Relaxed structures: GaBAs2

In GaBAs2, every Ga atom was replaced by Al or In. Each began in the structure of GaBAs2, and the atoms and the lattice relaxed within its symmetry.

GaBAs2 (R3m), relaxed in PBEsol (VASP):
{"group": "R3m", "cell": {"a": 3.681, "c": 18.396}, "sites": [["As", "3a", 0, 0, 0.3665], ["As", "3a", 0, 0, 0.8862], ["B", "3a", 0, 0, 0.9985], ["Ga", "3a", 0, 0, 0.4989]]}

InBAs2 (R3m), relaxed in PBEsol (VASP):
{"group": "R3m", "cell": {"a": 3.799, "c": 19.604}, "sites": [["As", "3a", 0, 0, 0.3626], ["As", "3a", 0, 0, 0.8935], ["B", "3a", 0, 0, 0.9979], ["In", "3a", 0, 0, 0.496]]}

InBAs2 (R3m), held on the lattice of GaBAs2, relaxed in PBEsol (VASP):
{"group": "R3m", "cell": {"a": 3.681, "c": 18.394}, "sites": [["As", "3a", 0, 0, 0.3612], ["As", "3a", 0, 0, 0.8933], ["B", "3a", 0, 0, 0.0005], ["In", "3a", 0, 0, 0.495]]}

InBAs2 (R3m), held on the lattice of GaBAs2, relaxed in PBE (Quantum ESPRESSO):
{"group": "R3m", "cell": {"a": 3.729, "c": 18.604}, "sites": [["As", "3a", 0, 0, 0.3614], ["As", "3a", 0, 0, 0.8932], ["B", "3a", 0, 0, 0], ["In", "3a", 0, 0, 0.4953]]}
